Computed properties of Pt5Sn (P-62m)

Pt5Sn was built from Pt5In (P-62m) by replacing In by Sn.

How was it computed?
We optimised the atoms and lattice with plane-wave r2SCAN in our DFT code, keeping the symmetry. For comparison we relaxed it with the hybrid HSE06 (our DFT code), PBEsol (our DFT code) and the machine-learned potential PET-OMat-S.

Computing times, on virtual CPUs of a shared Intel Xeon server
Method | k-points | One run
r2SCAN (our DFT code) | 9×9×8 | 2.1 min on 1 CPU
r2SCAN (VASP) | 9×9×8 | not given
PBEsol (our DFT code) | 9×9×8 | 76 s on 1 CPU
r2SCAN+D3(BJ) (our DFT code) | 9×9×8 | 67 s on 1 CPU
r2SCAN-L (VASP) | 9×9×8 | not given
HSEsol (our DFT code) | 7×7×7 | 1.7 min on 4 CPUs
HSE06 (our DFT code) | 7×7×7 | 2 min on 4 CPUs
PET-OMat-S | n/a | under 1 s on 1 CPU
One run is the wall time to compute the 6-atom cell from scratch, at fixed geometry with those k-points, plus any analysis of its bands, orbitals and charges, which differs between methods.

HSE06 tends to make a metal's bands too wide and its moments too large, so a GGA is often nearer to measurement. The density of states is a broadened average over interpolated bands, and can be 20% or more from the value at the Fermi level itself.

What does the calculation predict?
Property | r2SCAN | HSE06 | PBEsol | PET-OMat-S
Formation energy (eV/atom) | −0.199 | −0.298 | −0.203 | −0.189
Volume per atom (Å³) | 16.00 | 15.86 | 15.76 | 16.41
Bulk modulus (GPa) | n/a | 239 | 245 | 201
Density of states at E_F (states/eV per atom) | 0.73 | 0.48 | 0.81 | n/a
Shear modulus (GPa) | n/a | 43 | 50 | 32
Debye temperature from elasticity (K) | n/a | 201 | 216 | 174
Highest phonon at Γ (cm⁻¹) | 172 | 175 | 179 | 172

It has no band gap in r2SCAN, and the states at the Fermi level are mainly Pt d. It has none in HSEsol or HSE06 either.

What is known of its stability?
At 0 K, r2SCAN finds no imaginary vibration at the zone centre.

Where are the atoms?
data_Pt5Sn
_symmetry_space_group_name_H-M 'P-62m'
_symmetry_Int_Tables_number 189
_cell_length_a 4.86
_cell_length_b 4.86
_cell_length_c 4.693
_cell_angle_alpha 90
_cell_angle_beta 90
_cell_angle_gamma 120
loop_
_atom_site_label
_atom_site_fract_x
_atom_site_fract_y
_atom_site_fract_z
Sn1 0 0 0
Pt1 0.3333 0.6667 0
Pt2 0 0.3414 0.5